Relaxed structures: InGaP2

In InGaP2, a fraction x of the P atoms was replaced by As. Every composition used one cell of 24 atoms with 12 of these sites, and the atoms and the lattice relaxed.

InGaP2 (Cmmm), relaxed in HSE06 (our DFT code):
{"group": "Cmmm", "cell": {"a": 9.701, "b": 9.839, "c": 12.137}, "sites": [["Ga", "4j", 0, 0.3251, 0.5], ["Ga", "8o", 0.1743, 0, 0.3446], ["In", "4g", 0.1802, 0, 0], ["In", "8n", 0, 0.3201, 0.1778], ["P", "4h", 0.1768, 0.5, 0.5], ["P", "4i", 0, 0.1898, 0], ["P", "8n", 0, 0.1744, 0.348], ["P", "8o", 0.1918, 0.5, 0.1817]]}

InGaP2 (Cmmm), relaxed in PBEsol (our DFT code):
{"group": "Cmmm", "cell": {"a": 9.655, "b": 9.8, "c": 12.085}, "sites": [["Ga", "4j", 0, 0.3253, 0.5], ["Ga", "8o", 0.1742, 0, 0.345], ["In", "4g", 0.1805, 0, 0], ["In", "8n", 0, 0.32, 0.1783], ["P", "4h", 0.1764, 0.5, 0.5], ["P", "4i", 0, 0.1901, 0], ["P", "8n", 0, 0.1741, 0.3486], ["P", "8o", 0.1921, 0.5, 0.1823]]}

InGaP2 (Cmmm), relaxed in r2SCAN (our DFT code):
{"group": "Cmmm", "cell": {"a": 9.68, "b": 9.826, "c": 12.143}, "sites": [["Ga", "4j", 0, 0.3254, 0.5], ["Ga", "8o", 0.1738, 0, 0.3452], ["In", "4g", 0.1801, 0, 0], ["In", "8n", 0, 0.3203, 0.1784], ["P", "4h", 0.1772, 0.5, 0.5], ["P", "4i", 0, 0.1911, 0], ["P", "8n", 0, 0.1747, 0.3487], ["P", "8o", 0.1931, 0.5, 0.1825]]}

InGaP2 (Cmmm), relaxed in BEEF-vdW (VASP):
{"group": "Cmmm", "cell": {"a": 9.805, "b": 9.951, "c": 12.291}, "sites": [["Ga", "4j", 0, 0.3246, 0.5], ["Ga", "8o", 0.1745, 0, 0.3449], ["In", "4g", 0.1803, 0, 0], ["In", "8n", 0, 0.32, 0.1782], ["P", "4h", 0.1765, 0.5, 0.5], ["P", "4i", 0, 0.1901, 0], ["P", "8n", 0, 0.174, 0.3483], ["P", "8o", 0.1921, 0.5, 0.1822]]}

InGaP2 (Cmmm), relaxed in r2SCAN+D4 (our DFT code):
{"group": "Cmmm", "cell": {"a": 9.637, "b": 9.784, "c": 12.114}, "sites": [["Ga", "4j", 0, 0.3256, 0.5], ["Ga", "8o", 0.1738, 0, 0.3453], ["In", "4g", 0.1803, 0, 0], ["In", "8n", 0, 0.3203, 0.1785], ["P", "4h", 0.1773, 0.5, 0.5], ["P", "4i", 0, 0.1915, 0], ["P", "8n", 0, 0.175, 0.3488], ["P", "8o", 0.1936, 0.5, 0.1826]]}

InGaP2 (Cmmm), relaxed in r2SCANh (our DFT code):
{"group": "Cmmm", "cell": {"a": 9.665, "b": 9.808, "c": 12.116}, "sites": [["Ga", "4j", 0, 0.3254, 0.5], ["Ga", "8o", 0.1739, 0, 0.345], ["In", "4g", 0.1801, 0, 0], ["In", "8n", 0, 0.3203, 0.1782], ["P", "4h", 0.1772, 0.5, 0.5], ["P", "4i", 0, 0.1908, 0], ["P", "8n", 0, 0.1748, 0.3485], ["P", "8o", 0.1929, 0.5, 0.1823]]}

In3Ga3AsP5 (Pm), relaxed in PBEsol (our DFT code):
{"group": "Pm", "cell": {"a": 6.922, "b": 12.157, "c": 6.923, "beta": 90.82}, "sites": [["As", "1a", 0.3234, 0, 0.3239], ["As", "1b", 0.8083, 0.5, 0.1901], ["Ga", "1a", 0.3267, 0, 0.6842], ["Ga", "1a", 0.6834, 0, 0.3274], ["Ga", "2c", 0.1708, 0.1597, 0.1715], ["Ga", "2c", 0.8259, 0.1547, 0.8262], ["In", "1b", 0.1873, 0.5, 0.1776], ["In", "1b", 0.8208, 0.5, 0.8109], ["In", "2c", 0.32, 0.3221, 0.6793], ["In", "2c", 0.6762, 0.3172, 0.3226], ["P", "1a", 0.6777, 0, 0.6779], ["P", "1b", 0.1904, 0.5, 0.8085], ["P", "2c", 0.1735, 0.153, 0.8261], ["P", "2c", 0.3072, 0.3186, 0.3088], ["P", "2c", 0.6912, 0.3166, 0.6923], ["P", "2c", 0.8262, 0.1514, 0.173]]}

In3Ga3AsP5 (Pm), relaxed in r2SCAN (our DFT code):
{"group": "Pm", "cell": {"a": 6.939, "b": 12.212, "c": 6.94, "beta": 90.82}, "sites": [["As", "1a", 0.3227, 0, 0.3232], ["As", "1b", 0.8074, 0.5, 0.1911], ["Ga", "1a", 0.3268, 0, 0.6837], ["Ga", "1a", 0.683, 0, 0.3275], ["Ga", "2c", 0.1705, 0.1594, 0.1711], ["Ga", "2c", 0.8263, 0.1546, 0.8266], ["In", "1b", 0.1865, 0.5, 0.1772], ["In", "1b", 0.8212, 0.5, 0.8118], ["In", "2c", 0.3203, 0.3219, 0.6789], ["In", "2c", 0.676, 0.3173, 0.3228], ["P", "1a", 0.6785, 0, 0.6787], ["P", "1b", 0.1914, 0.5, 0.8074], ["P", "2c", 0.1741, 0.1528, 0.8255], ["P", "2c", 0.3062, 0.3184, 0.3077], ["P", "2c", 0.6921, 0.3164, 0.6932], ["P", "2c", 0.8256, 0.1513, 0.1738]]}

In3Ga3AsP5 (Pm), relaxed in r2SCANh (our DFT code):
{"group": "Pm", "cell": {"a": 6.926, "b": 12.183, "c": 6.927, "beta": 90.8}, "sites": [["As", "1a", 0.3227, 0, 0.3232], ["As", "1b", 0.8078, 0.5, 0.1909], ["Ga", "1a", 0.3268, 0, 0.6836], ["Ga", "1a", 0.6829, 0, 0.3275], ["Ga", "2c", 0.1706, 0.1595, 0.1712], ["Ga", "2c", 0.8262, 0.1548, 0.8266], ["In", "1b", 0.1866, 0.5, 0.1773], ["In", "1b", 0.8212, 0.5, 0.8118], ["In", "2c", 0.3202, 0.3221, 0.6789], ["In", "2c", 0.6761, 0.3175, 0.3228], ["P", "1a", 0.6784, 0, 0.6788], ["P", "1b", 0.1911, 0.5, 0.8077], ["P", "2c", 0.1741, 0.1529, 0.8255], ["P", "2c", 0.3066, 0.3185, 0.3079], ["P", "2c", 0.6918, 0.3166, 0.693], ["P", "2c", 0.8256, 0.1514, 0.1738]]}

InGaAsP (P1), relaxed in HSE06 (our DFT code):
24
Lattice="7.0362 -0.0516 -0.008 -0.0516 7.0307 0.0001 -0.014 0 12.3597" pbc="T T T"
Ga 1.261 1.182 0.072
As 5.812 1.19 0.191
Ga 5.815 5.734 0.193
P 1.199 5.791 0.157
Ga 2.292 4.774 2.002
As 2.263 2.264 2.057
Ga 4.772 2.301 2.11
P 4.732 4.736 2.054
P 5.797 1.201 3.934
As 1.183 5.804 3.941
Ga 5.729 5.816 3.917
Ga 1.177 1.263 4.042
P 2.137 2.152 6.022
In 4.711 2.188 5.98
As 4.81 4.83 5.965
In 2.167 4.729 6.1
In 1.286 1.225 8.238
As 5.681 1.296 8.209
In 5.757 5.697 8.234
P 1.283 5.677 8.262
In 4.704 2.192 10.429
In 2.158 4.734 10.435
P 2.137 2.148 10.455
As 4.811 4.826 10.503

InGaAsP (P1), relaxed in PBEsol (our DFT code):
24
Lattice="7.0097 -0.051 -0.0051 -0.0511 7.0046 0.005 -0.0089 0.0088 12.3052" pbc="T T T"
Ga 1.258 1.178 0.078
As 5.793 1.183 0.199
Ga 5.794 5.712 0.202
P 1.19 5.777 0.165
Ga 2.288 4.758 1.994
As 2.259 2.259 2.051
Ga 4.756 2.298 2.107
P 4.711 4.717 2.051
P 5.783 1.193 3.916
As 1.18 5.785 3.924
Ga 5.709 5.797 3.899
Ga 1.174 1.261 4.024
In 4.695 2.182 5.95
As 4.795 4.818 5.939
P 2.129 2.147 5.992
In 2.16 4.716 6.078
In 1.288 1.228 8.204
As 5.666 1.297 8.173
P 1.283 5.669 8.233
In 5.738 5.679 8.203
P 2.129 2.146 10.415
In 4.69 2.189 10.389
In 2.152 4.723 10.397
As 4.796 4.818 10.468

InGaAsP (P1), relaxed in r2SCAN (our DFT code):
24
Lattice="7.0223 -0.0484 -0.004 -0.0484 7.0192 0.0049 -0.0069 0.0085 12.3558" pbc="T T T"
Ga 1.256 1.179 0.084
As 5.799 1.192 0.2
Ga 5.808 5.73 0.203
P 1.199 5.785 0.168
Ga 2.296 4.768 2.004
As 2.261 2.262 2.059
Ga 4.766 2.305 2.115
P 4.731 4.736 2.06
P 5.788 1.205 3.932
As 1.188 5.795 3.938
Ga 5.724 5.815 3.917
Ga 1.174 1.261 4.035
P 2.125 2.143 6.012
In 4.704 2.192 5.976
As 4.815 4.836 5.963
In 2.17 4.724 6.098
In 1.287 1.227 8.238
As 5.67 1.309 8.21
In 5.754 5.698 8.238
P 1.295 5.669 8.265
In 4.7 2.199 10.434
In 2.162 4.731 10.443
P 2.129 2.137 10.463
As 4.817 4.836 10.513

InGaAsP (P1), relaxed in BEEF-vdW (VASP):
24
Lattice="7.1438 -0.0535 -0.0055 -0.0536 7.1302 0.0035 -0.0097 0.0061 12.5517" pbc="T T T"
Ga 1.291 1.195 0.068
As 5.911 1.211 0.201
Ga 5.903 5.818 0.21
P 1.208 5.874 0.162
Ga 2.326 4.849 2.027
As 2.311 2.298 2.088
P 4.8 4.817 2.092
Ga 4.862 2.349 2.154
P 5.9 1.219 3.994
As 1.195 5.886 4.007
Ga 5.81 5.909 3.975
Ga 1.203 1.283 4.11
P 2.174 2.173 6.115
In 4.783 2.219 6.064
As 4.878 4.904 6.057
In 2.193 4.788 6.207
As 5.773 1.319 8.335
In 1.311 1.236 8.365
P 1.296 5.757 8.399
In 5.845 5.78 8.368
P 2.174 2.171 10.616
In 4.776 2.227 10.596
In 2.183 4.797 10.603
As 4.881 4.903 10.679

InGaAsP (P1), relaxed in r2SCAN+D4 (our DFT code):
24
Lattice="6.9951 -0.051 -0.0041 -0.051 6.9873 0.0055 -0.007 0.0096 12.3251" pbc="T T T"
Ga 1.251 1.173 0.085
As 5.775 1.188 0.202
Ga 5.783 5.702 0.203
P 1.193 5.755 0.17
Ga 2.286 4.744 2
As 2.25 2.248 2.055
Ga 4.745 2.294 2.109
P 4.711 4.715 2.055
P 5.766 1.198 3.922
As 1.185 5.764 3.927
Ga 5.702 5.785 3.907
Ga 1.171 1.253 4.025
As 4.795 4.817 5.947
P 2.115 2.13 5.997
In 4.684 2.18 5.96
In 2.159 4.702 6.083
In 1.282 1.222 8.217
As 5.645 1.306 8.189
P 1.29 5.645 8.246
In 5.729 5.67 8.218
P 2.116 2.129 10.437
In 4.68 2.188 10.411
In 2.151 4.709 10.417
As 4.796 4.816 10.488

InGaAsP (P1), relaxed in r2SCANh (our DFT code):
24
Lattice="7.0127 -0.0501 -0.0006 -0.0501 7.0105 0.0078 -0.0009 0.0136 12.3282" pbc="T T T"
Ga 1.254 1.178 0.083
As 5.791 1.189 0.201
Ga 5.797 5.721 0.202
P 1.195 5.778 0.17
Ga 2.291 4.759 2.004
As 2.256 2.256 2.057
Ga 4.757 2.302 2.112
P 4.722 4.729 2.06
P 5.783 1.202 3.927
As 1.187 5.787 3.935
Ga 5.717 5.806 3.917
Ga 1.176 1.258 4.031
P 2.13 2.146 6.002
In 4.704 2.189 5.971
As 4.806 4.827 5.958
In 2.169 4.722 6.089
In 1.293 1.232 8.221
As 5.674 1.304 8.195
P 1.293 5.674 8.249
In 5.746 5.69 8.224
P 2.133 2.149 10.439
In 4.7 2.199 10.412
In 2.162 4.732 10.419
As 4.808 4.83 10.49

In6Ga6As11P (Amm2), relaxed in PBEsol (our DFT code):
{"group": "Amm2", "cell": {"a": 12.506, "b": 10.15, "c": 9.974}, "sites": [["As", "2a", 0, 0, 0.3254], ["As", "4c", 0.3164, 0, 0.6917], ["As", "4c", 0.3186, 0, 0.308], ["As", "4e", 0.5, 0.1903, 0.9992], ["As", "8f", 0.1506, 0.1745, 0.9997], ["Ga", "4c", 0.1501, 0, 0.8229], ["Ga", "4c", 0.1551, 0, 0.1744], ["Ga", "4d", 0, 0.1711, 0.5056], ["In", "2b", 0.5, 0, 0.1788], ["In", "2b", 0.5, 0, 0.8192], ["In", "8f", 0.3214, 0.1799, 0.4995], ["P", "2a", 0, 0, 0.6762]]}

In6Ga6As11P (Amm2), relaxed in r2SCAN (our DFT code):
{"group": "Amm2", "cell": {"a": 12.552, "b": 10.169, "c": 9.992}, "sites": [["As", "2a", 0, 0, 0.3247], ["As", "4c", 0.3163, 0, 0.6927], ["As", "4c", 0.3183, 0, 0.307], ["As", "4e", 0.5, 0.1912, 0.9993], ["As", "8f", 0.1506, 0.1751, 0.9997], ["Ga", "4c", 0.1503, 0, 0.8233], ["Ga", "4c", 0.155, 0, 0.1739], ["Ga", "4d", 0, 0.1711, 0.5053], ["In", "2b", 0.5, 0, 0.1784], ["In", "2b", 0.5, 0, 0.8198], ["In", "8f", 0.3214, 0.1795, 0.4995], ["P", "2a", 0, 0, 0.6769]]}

In6Ga6As11P (Amm2), relaxed in r2SCANh (our DFT code):
{"group": "Amm2", "cell": {"a": 12.515, "b": 10.146, "c": 9.973}, "sites": [["As", "2a", 0, 0, 0.3247], ["As", "4c", 0.3165, 0, 0.6924], ["As", "4c", 0.3185, 0, 0.3073], ["As", "4e", 0.5, 0.1909, 0.9993], ["As", "8f", 0.1507, 0.1751, 0.9997], ["Ga", "4c", 0.1505, 0, 0.8233], ["Ga", "4c", 0.1552, 0, 0.174], ["Ga", "4d", 0, 0.1712, 0.5053], ["In", "2b", 0.5, 0, 0.1786], ["In", "2b", 0.5, 0, 0.8197], ["In", "8f", 0.3216, 0.1796, 0.4995], ["P", "2a", 0, 0, 0.6769]]}

InGaAs2 (Cmmm), relaxed in HSE06 (our DFT code):
{"group": "Cmmm", "cell": {"a": 10.078, "b": 10.213, "c": 12.582}, "sites": [["As", "4h", 0.1767, 0.5, 0.5], ["As", "4i", 0, 0.189, 0], ["As", "8n", 0, 0.1745, 0.3471], ["As", "8o", 0.1909, 0.5, 0.1809], ["Ga", "4j", 0, 0.325, 0.5], ["Ga", "8o", 0.1743, 0, 0.344], ["In", "4g", 0.1796, 0, 0], ["In", "8n", 0, 0.3207, 0.1772]]}

InGaAs2 (Cmmm), relaxed in PBEsol (our DFT code):
{"group": "Cmmm", "cell": {"a": 10.019, "b": 10.199, "c": 12.554}, "sites": [["As", "4h", 0.1762, 0.5, 0.5], ["As", "4i", 0, 0.1894, 0], ["As", "8n", 0, 0.1743, 0.3475], ["As", "8o", 0.1912, 0.5, 0.1813], ["Ga", "4j", 0, 0.3249, 0.5], ["Ga", "8o", 0.1743, 0, 0.3444], ["In", "4g", 0.1798, 0, 0], ["In", "8n", 0, 0.3204, 0.1776]]}

InGaAs2 (Cmmm), relaxed in r2SCAN (our DFT code):
{"group": "Cmmm", "cell": {"a": 10.051, "b": 10.193, "c": 12.576}, "sites": [["As", "4h", 0.177, 0.5, 0.5], ["As", "4i", 0, 0.1903, 0], ["As", "8n", 0, 0.1748, 0.3477], ["As", "8o", 0.1922, 0.5, 0.1816], ["Ga", "4j", 0, 0.3253, 0.5], ["Ga", "8o", 0.1739, 0, 0.3446], ["In", "4g", 0.1792, 0, 0], ["In", "8n", 0, 0.321, 0.1777]]}

InGaAs2 (Cmmm), relaxed in BEEF-vdW (VASP):
{"group": "Cmmm", "cell": {"a": 10.221, "b": 10.413, "c": 12.84}, "sites": [["As", "4h", 0.1762, 0.5, 0.5], ["As", "4i", 0, 0.1894, 0], ["As", "8n", 0, 0.1743, 0.3473], ["As", "8o", 0.1911, 0.5, 0.1812], ["Ga", "4j", 0, 0.3243, 0.5], ["Ga", "8o", 0.1746, 0, 0.3443], ["In", "4g", 0.1795, 0, 0], ["In", "8n", 0, 0.3203, 0.1775]]}

InGaAs2 (Cmmm), relaxed in r2SCAN+D4 (our DFT code):
{"group": "Cmmm", "cell": {"a": 10.004, "b": 10.148, "c": 12.545}, "sites": [["As", "4h", 0.1772, 0.5, 0.5], ["As", "4i", 0, 0.1908, 0], ["As", "8n", 0, 0.1751, 0.3479], ["As", "8o", 0.1926, 0.5, 0.1817], ["Ga", "4j", 0, 0.3255, 0.5], ["Ga", "8o", 0.1738, 0, 0.3447], ["In", "4g", 0.1794, 0, 0], ["In", "8n", 0, 0.3209, 0.1779]]}

InGaAs2 (Cmmm), relaxed in r2SCANh (our DFT code):
{"group": "Cmmm", "cell": {"a": 10.03, "b": 10.17, "c": 12.54}, "sites": [["As", "4h", 0.177, 0.5, 0.5], ["As", "4i", 0, 0.19, 0], ["As", "8n", 0, 0.1748, 0.3476], ["As", "8o", 0.1919, 0.5, 0.1814], ["Ga", "4j", 0, 0.3253, 0.5], ["Ga", "8o", 0.1739, 0, 0.3444], ["In", "4g", 0.1794, 0, 0], ["In", "8n", 0, 0.3209, 0.1776]]}
